Relaxed structures: BaTiO3

The amount of Cr in BaTiO3 was varied, by putting it in place of one Ti atom in cells of 70, 45 and 20 atoms. In each cell the atoms and the lattice relaxed.

BaTiO3 (R3m), relaxed in PBEsol+U (Quantum ESPRESSO):
{"group": "R3m", "cell": {"a": 5.652, "c": 6.926}, "sites": [["Ba", "3a", 0, 0, 0.0039], ["O", "9b", 0.0019, 0.501, 0.0097], ["Ti", "3a", 0, 0, 0.499]]}

BaTiO3 (R3m), relaxed in LC-ωPBE (our DFT code):
{"group": "R3m", "cell": {"a": 5.653, "c": 6.977}, "sites": [["Ba", "3a", 0, 0, 0.9988], ["O", "9b", 0.0086, 0.5043, 0.0167], ["Ti", "3a", 0, 0, 0.4828]]}

Cr substituting for Ti in BaTiO3 (R3m), 7.14% Cr, spin-polarized, relaxed in r2SCAN (our DFT code):
{"group": "R3", "cell": {"a": 15.006, "c": 13.959}, "sites": [["Ba", "3a", 0, 0, 0.5011], ["Ba", "3a", 0, 0, 0.9976], ["Ba", "9b", 0.0475, 0.2372, 0.6674], ["Ba", "9b", 0.0477, 0.2381, 0.1667], ["Ba", "9b", 0.1427, 0.7143, 0.0003], ["Ba", "9b", 0.1441, 0.7138, 0.4999], ["Cr", "3a", 0, 0, 0.754], ["O", "9b", 0.0229, 0.1146, 0.8239], ["O", "9b", 0.0234, 0.117, 0.3258], ["O", "9b", 0.026, 0.6208, 0.8259], ["O", "9b", 0.0262, 0.6208, 0.3258], ["O", "9b", 0.0709, 0.3544, 0.9924], ["O", "9b", 0.0712, 0.3553, 0.4924], ["O", "9b", 0.0735, 0.8589, 0.4928], ["O", "9b", 0.0735, 0.8588, 0.9923], ["O", "9b", 0.1207, 0.0966, 0.6606], ["O", "9b", 0.1213, 0.0969, 0.159], ["O", "9b", 0.1663, 0.8315, 0.8257], ["O", "9b", 0.1663, 0.8312, 0.3259], ["O", "9b", 0.1887, 0.453, 0.1593], ["O", "9b", 0.1888, 0.4528, 0.6588], ["Ti", "3a", 0, 0, 0.2567], ["Ti", "9b", 0.0475, 0.2384, 0.9233], ["Ti", "9b", 0.048, 0.2381, 0.4237], ["Ti", "9b", 0.1429, 0.7141, 0.7567], ["Ti", "9b", 0.143, 0.714, 0.2573]]}

Cr substituting for Ti in BaTiO3 (R3m), 7.14% Cr, spin-polarized, relaxed in PBEsol (our DFT code):
{"group": "R3", "cell": {"a": 14.876, "c": 13.818}, "sites": [["Ba", "3a", 0, 0, 0.4999], ["Ba", "3a", 0, 0, 0.997], ["Ba", "9b", 0.0475, 0.2371, 0.6669], ["Ba", "9b", 0.0476, 0.2381, 0.1662], ["Ba", "9b", 0.1425, 0.7142, 0.9996], ["Ba", "9b", 0.144, 0.7139, 0.4994], ["Cr", "3a", 0, 0, 0.7527], ["O", "9b", 0.0229, 0.1144, 0.8258], ["O", "9b", 0.0235, 0.1178, 0.3265], ["O", "9b", 0.0249, 0.62, 0.8269], ["O", "9b", 0.0257, 0.6203, 0.3266], ["O", "9b", 0.071, 0.3551, 0.9931], ["O", "9b", 0.0714, 0.3561, 0.4931], ["O", "9b", 0.0726, 0.858, 0.9933], ["O", "9b", 0.0727, 0.8585, 0.4934], ["O", "9b", 0.1187, 0.0949, 0.661], ["O", "9b", 0.1205, 0.0963, 0.1598], ["O", "9b", 0.1663, 0.8323, 0.8265], ["O", "9b", 0.1668, 0.832, 0.3268], ["O", "9b", 0.1895, 0.4529, 0.16], ["O", "9b", 0.1895, 0.4527, 0.6598], ["Ti", "3a", 0, 0, 0.2547], ["Ti", "9b", 0.0475, 0.2382, 0.9213], ["Ti", "9b", 0.0479, 0.2381, 0.4217], ["Ti", "9b", 0.1428, 0.7141, 0.7548], ["Ti", "9b", 0.1434, 0.7141, 0.2552]]}

Cr substituting for Ti in BaTiO3 (R3m), 7.14% Cr, spin-polarized, relaxed in r2SCAN+rVV10 (our DFT code):
{"group": "R3", "cell": {"a": 14.939, "c": 13.878}, "sites": [["Ba", "3a", 0, 0, 0.5005], ["Ba", "3a", 0, 0, 0.9972], ["Ba", "9b", 0.0475, 0.2372, 0.6668], ["Ba", "9b", 0.0477, 0.2381, 0.1662], ["Ba", "9b", 0.1427, 0.7143, 0.9997], ["Ba", "9b", 0.1441, 0.7138, 0.4994], ["Cr", "3a", 0, 0, 0.7528], ["O", "9b", 0.023, 0.1151, 0.8247], ["O", "9b", 0.0235, 0.1174, 0.3264], ["O", "9b", 0.0255, 0.6204, 0.8266], ["O", "9b", 0.0258, 0.6205, 0.3264], ["O", "9b", 0.071, 0.3548, 0.9929], ["O", "9b", 0.0713, 0.3557, 0.4929], ["O", "9b", 0.0731, 0.8585, 0.9929], ["O", "9b", 0.0731, 0.8586, 0.4933], ["O", "9b", 0.12, 0.0961, 0.6612], ["O", "9b", 0.1209, 0.0966, 0.1596], ["O", "9b", 0.1663, 0.8319, 0.8263], ["O", "9b", 0.1664, 0.8316, 0.3265], ["O", "9b", 0.1891, 0.453, 0.1599], ["O", "9b", 0.1891, 0.4527, 0.6595], ["Ti", "3a", 0, 0, 0.2555], ["Ti", "9b", 0.0475, 0.2382, 0.9219], ["Ti", "9b", 0.048, 0.2381, 0.4225], ["Ti", "9b", 0.1429, 0.7141, 0.7555], ["Ti", "9b", 0.143, 0.714, 0.256]]}

Cr substituting for Ti in BaTiO3 (R3m), 11.1% Cr, spin-polarized, relaxed in r2SCAN (our DFT code):
{"group": "R3", "cell": {"a": 9.814, "c": 20.911}, "sites": [["Ba", "3a", 0, 0, 0.3336], ["Ba", "3a", 0, 0, 0.6672], ["Ba", "3a", 0, 0, 0.9984], ["Ba", "9b", 0.0011, 0.6669, 0.4448], ["Ba", "9b", 0.0026, 0.3358, 0.5554], ["Cr", "3a", 0, 0, 0.8357], ["O", "9b", 0.0001, 0.8361, 0.5507], ["O", "9b", 0.0001, 0.1699, 0.4395], ["O", "9b", 0.0002, 0.1689, 0.7738], ["O", "9b", 0.0004, 0.5029, 0.3284], ["O", "9b", 0.1608, 0.1606, 0.8828], ["O", "9b", 0.1632, 0.8295, 0.3285], ["O", "9b", 0.1639, 0.8305, 0.995], ["O", "9b", 0.164, 0.1639, 0.2173], ["O", "9b", 0.164, 0.497, 0.7728], ["Ti", "3a", 0, 0, 0.171], ["Ti", "3a", 0, 0, 0.5045], ["Ti", "9b", 0.0001, 0.6661, 0.9488], ["Ti", "9b", 0.0009, 0.3334, 0.7269]]}

Cr substituting for Ti in BaTiO3 (R3m), 11.1% Cr, spin-polarized, relaxed in PBEsol (our DFT code):
{"group": "R3", "cell": {"a": 9.727, "c": 20.678}, "sites": [["Ba", "3a", 0, 0, 0.3331], ["Ba", "3a", 0, 0, 0.6666], ["Ba", "3a", 0, 0, 0.9979], ["Ba", "9b", 0.0014, 0.667, 0.4443], ["Ba", "9b", 0.0024, 0.3356, 0.5549], ["Cr", "3a", 0, 0, 0.8343], ["O", "9b", 0, 0.1664, 0.7747], ["O", "9b", 0.0001, 0.5011, 0.6625], ["O", "9b", 0.0003, 0.8349, 0.5512], ["O", "9b", 0.0005, 0.5015, 0.3292], ["O", "9b", 0.0005, 0.169, 0.4402], ["O", "9b", 0.1611, 0.1609, 0.8838], ["O", "9b", 0.1638, 0.8299, 0.3289], ["O", "9b", 0.1651, 0.4979, 0.7735], ["O", "9b", 0.1653, 0.165, 0.2179], ["Ti", "3a", 0, 0, 0.1695], ["Ti", "3a", 0, 0, 0.5029], ["Ti", "9b", 0, 0.6669, 0.2805], ["Ti", "9b", 0.0011, 0.3335, 0.7253]]}

Cr substituting for Ti in BaTiO3 (R3m), 11.1% Cr, spin-polarized, relaxed in r2SCAN+rVV10 (our DFT code):
{"group": "R3", "cell": {"a": 9.77, "c": 20.784}, "sites": [["Ba", "3a", 0, 0, 0.3332], ["Ba", "3a", 0, 0, 0.6669], ["Ba", "3a", 0, 0, 0.998], ["Ba", "9b", 0.0015, 0.667, 0.4444], ["Ba", "9b", 0.0026, 0.3358, 0.555], ["Cr", "3a", 0, 0, 0.8351], ["O", "9b", 0.0001, 0.5019, 0.6622], ["O", "9b", 0.0001, 0.1693, 0.4399], ["O", "9b", 0.0001, 0.168, 0.7742], ["O", "9b", 0.0002, 0.8355, 0.5511], ["O", "9b", 0.0003, 0.5021, 0.3289], ["O", "9b", 0.1612, 0.1611, 0.8833], ["O", "9b", 0.1633, 0.8296, 0.3287], ["O", "9b", 0.1646, 0.4977, 0.7733], ["O", "9b", 0.1647, 0.1645, 0.2177], ["Ti", "3a", 0, 0, 0.1701], ["Ti", "3a", 0, 0, 0.5036], ["Ti", "9b", 0.0002, 0.6662, 0.9479], ["Ti", "9b", 0.0012, 0.3339, 0.726]]}

Cr substituting for Ti in BaTiO3 (R3m), 25% Cr, spin-polarized, relaxed in r2SCAN (our DFT code):
20
Lattice="-5.6532 3.2639 -2.3438 -5.6463 -3.2822 2.301 0.0193 6.5309 2.301" pbc="T T T"
Ba -5.695 3.283 -2.304
Ba -5.678 0.002 -0.014
O -9.895 2.44 0.048
O -4.219 2.431 0.022
Ba -8.464 4.883 -0.038
Ba -2.844 4.91 -0.014
O -7.064 7.343 0.048
O -2.826 -0.062 0.105
O -8.476 -0.025 0.051
O -6.967 2.462 0.132
O -1.363 2.472 0.105
O -5.62 4.796 0.132
O -4.22 7.346 0.051
Cr -5.7 3.286 1.092
O -5.62 1.618 2.381
O -7.078 4.082 2.361
O -4.215 4.052 2.381
Ti -5.654 0.058 3.365
Ti -8.526 4.918 3.379
Ti -2.881 4.861 3.365

Cr substituting for Ti in BaTiO3 (R3m), 25% Cr, spin-polarized, relaxed in PBEsol (our DFT code):
20
Lattice="-5.6029 3.2348 -2.2946 -5.6002 -3.2369 2.2853 0.0031 6.4684 2.2853" pbc="T T T"
Ba -5.635 3.249 -2.246
Ti -2.84 1.636 -1.146
Ba -5.628 0.01 0.017
O -4.197 2.419 0.034
Ba -8.403 4.847 0.014
Ba -2.826 4.862 0.017
O -8.396 0.003 0.061
O -2.794 -0.031 0.09
O -9.804 2.421 0.056
O -6.926 2.443 0.135
O -1.374 2.429 0.09
O -5.582 4.77 0.135
O -7.003 7.274 0.056
O -4.205 7.263 0.061
Cr -5.655 3.261 1.113
O -7.023 4.05 2.341
O -5.585 1.625 2.356
O -4.203 4.018 2.356
Ti -5.622 0.082 3.394
Ti -2.886 4.822 3.394

Cr substituting for Ti in BaTiO3 (R3m), 25% Cr, spin-polarized, relaxed in PBEsol+U (Quantum ESPRESSO):
20
Lattice="-5.6377 3.2549 -2.285 -5.6364 -3.2383 2.3054 -0.0138 6.5004 2.3054" pbc="T T T"
Ba -5.663 3.265 -2.232
Ti -2.838 1.634 -1.109
Ba -5.659 0.017 0.047
O -4.219 2.431 0.037
Ba -2.848 4.886 0.047
O -8.45 0.025 0.066
O -2.813 -0.017 0.08
O -9.863 2.443 0.066
O -1.396 2.438 0.08
O -6.997 2.461 0.127
O -5.634 4.823 0.127
Ba -8.471 4.886 0.059
O -7.051 7.314 0.066
O -4.251 7.299 0.066
Ti -2.902 -1.633 1.171
Cr -5.686 3.278 1.162
Ti -0.04 3.323 1.171
O -5.635 1.647 2.37
O -7.087 4.087 2.378
O -4.247 4.05 2.37

Cr substituting for Ti in BaTiO3 (R3m), 25% Cr, spin-polarized, relaxed in r2SCAN+rVV10 (our DFT code):
20
Lattice="-5.63 3.2505 -2.3179 -5.6245 -3.2586 2.293 0.0098 6.5002 2.293" pbc="T T T"
Ba -5.667 3.268 -2.273
Ba -5.655 0.007 0.005
O -9.847 2.429 0.048
O -4.206 2.424 0.027
Ba -8.439 4.868 -0.009
Ba -2.837 4.887 0.005
O -7.031 7.307 0.048
O -8.437 -0.011 0.056
O -2.81 -0.048 0.096
O -6.951 2.453 0.131
O -1.367 2.451 0.096
O -5.604 4.786 0.131
O -4.212 7.306 0.056
Cr -5.681 3.275 1.103
O -5.605 1.62 2.369
O -4.209 4.037 2.369
O -7.053 4.068 2.353
Ti -5.651 0.073 3.387
Ti -8.486 4.895 3.4
Ti -2.893 4.851 3.387

Cr substituting for Ti in BaTiO3 (R3m), 25% Cr, spin-polarized, relaxed in HSE06 (our DFT code):
20
Lattice="-5.6395 3.256 -2.3659 -5.6275 -3.2903 2.2879 0.0358 6.5187 2.2879" pbc="T T T"
O -8.455 -0.046 0.028
Ba -5.666 -0.003 -0.039
Ba -0.05 0.025 0.037
O -9.859 2.421 0.021
O -4.198 2.419 0.007
Ba -2.834 4.902 -0.039
O -7.03 7.321 0.021
O -4.191 7.338 0.028
O -2.821 -0.082 0.103
O -6.929 2.453 0.121
O -1.344 2.477 0.103
O -5.593 4.768 0.121
Cr -5.679 3.274 1.06
Ba -2.792 1.608 2.282
O -7.044 4.063 2.338
O -5.591 1.596 2.368
O -4.182 4.037 2.368
Ti -5.634 0.053 3.329
Ti -2.866 4.846 3.329
Ti -8.496 4.901 3.319

Cr substituting for Ti in BaTiO3 (R3m), 25% Cr, spin-polarized, relaxed in LC-ωPBE (our DFT code):
20
Lattice="-5.6313 3.2512 -2.3715 -5.6185 -3.289 2.2867 0.0391 6.5103 2.2867" pbc="T T T"
O -8.445 -0.055 0.03
Ba -5.654 -0.005 -0.043
Ba -0.048 0.024 0.035
O -9.847 2.419 0.024
O -4.199 2.42 0.011
Ba -2.826 4.892 -0.043
O -7.022 7.312 0.024
O -4.178 7.335 0.03
O -2.82 -0.09 0.108
O -6.911 2.454 0.122
O -1.336 2.48 0.108
O -5.585 4.751 0.122
Cr -5.668 3.268 1.039
Ba -2.787 1.605 2.276
O -7.039 4.06 2.34
O -5.582 1.584 2.371
O -4.166 4.036 2.371
Ti -5.62 0.047 3.307
Ti -2.854 4.837 3.307
Ti -8.482 4.893 3.292
